Crystal record: Zr4Cu2Au2AlGa3 (Cmm2)

Zr4Cu2Au2AlGa3 was modelled from ZrAuGa (F-43m) by replacing 25% of the Ga by Al in an ordered pattern, then replacing 50% of the Au by Cu in an ordered pattern.

How was it computed?
The geometry is from r2SCAN (our DFT code, 500 eV cutoff) under symmetry constraints. Single-point runs followed with the hybrid r2SCAN0 (VASP). Values from PBEsol (our DFT code) and the machine-learned potential MACE-MPA-0 follow a separate relaxation.

Computing times, on virtual CPUs of a shared Intel Xeon server
Method | k-points | One run
r2SCAN (our DFT code) | 5×5×5 | 3.4 min on 1 CPU
PBEsol (our DFT code) | 5×5×5 | 2.1 min on 1 CPU
rMS-RPBEl (VASP) | 5×5×5 | not given
r2SCAN+SOC (our DFT code) | 5×5×5 | 2.4 min on 4 CPUs
r2SCAN0 (VASP) | 3×3×3 | not given
MACE-MPA-0 | n/a | under 1 s on 1 CPU
One run is the wall time to compute the 12-atom cell from scratch, at fixed geometry with those k-points, plus any analysis of its bands, orbitals and charges, which differs between methods.

r2SCAN0 is a global hybrid on r2SCAN. r2SCAN0 typically makes a semiconductor's gap 0.7 eV too wide. A review of the runs doubts the band gap from r2SCAN0 (VASP), as the k-mesh, or the interpolation on it, may be too coarse. A review of the runs doubts the band gap from r2SCAN0 (VASP), as the run may have ended in a false, metastable or unconverged electronic or spin state.

What does the calculation predict?
Property | Method and value
Band gap (eV) | r2SCAN gives 0.00, r2SCAN0 gives 0.40, PBEsol gives 0.00
Formation energy (eV/atom) | r2SCAN gives −0.533, PBEsol gives −0.478, MACE-MPA-0 gives −0.387
Volume per atom (Å³) | r2SCAN gives 19.17, PBEsol gives 18.79, MACE-MPA-0 gives 19.64
Bulk modulus (GPa) | r2SCAN gives 124, PBEsol gives 125, MACE-MPA-0 gives 101
Shear modulus (GPa) | r2SCAN gives 59, PBEsol gives 57, MACE-MPA-0 gives 39
Debye temperature from elasticity (K) | r2SCAN gives 336, PBEsol gives 328, MACE-MPA-0 gives 275

It has no band gap in r2SCAN.

What is known of its stability?
At 0 K, PBEsol finds no imaginary vibration at the zone centre. Its r2SCAN energy of mixing from Zr4Au4AlGa3 and Zr4Cu4AlGa3 in the P-43m structure is +13 meV/atom.

Where are the atoms?
Orthorhombic, Cmm2 (No. 35), with a = 8.628 Å, b = 8.630 Å, c = 6.180 Å
Al 2b (0, 1/2, 0.504)
Ga 4c (1/4, 1/4, 0.991), 2a (0, 0, 0.510)
Zr 2a (0, 0, 0.984), 4c (1/4, 1/4, 0.518), 2b (0, 1/2, 0.983)
Cu 4d (0.251, 0, 0.749)
Au 4e (0, 0.251, 0.252)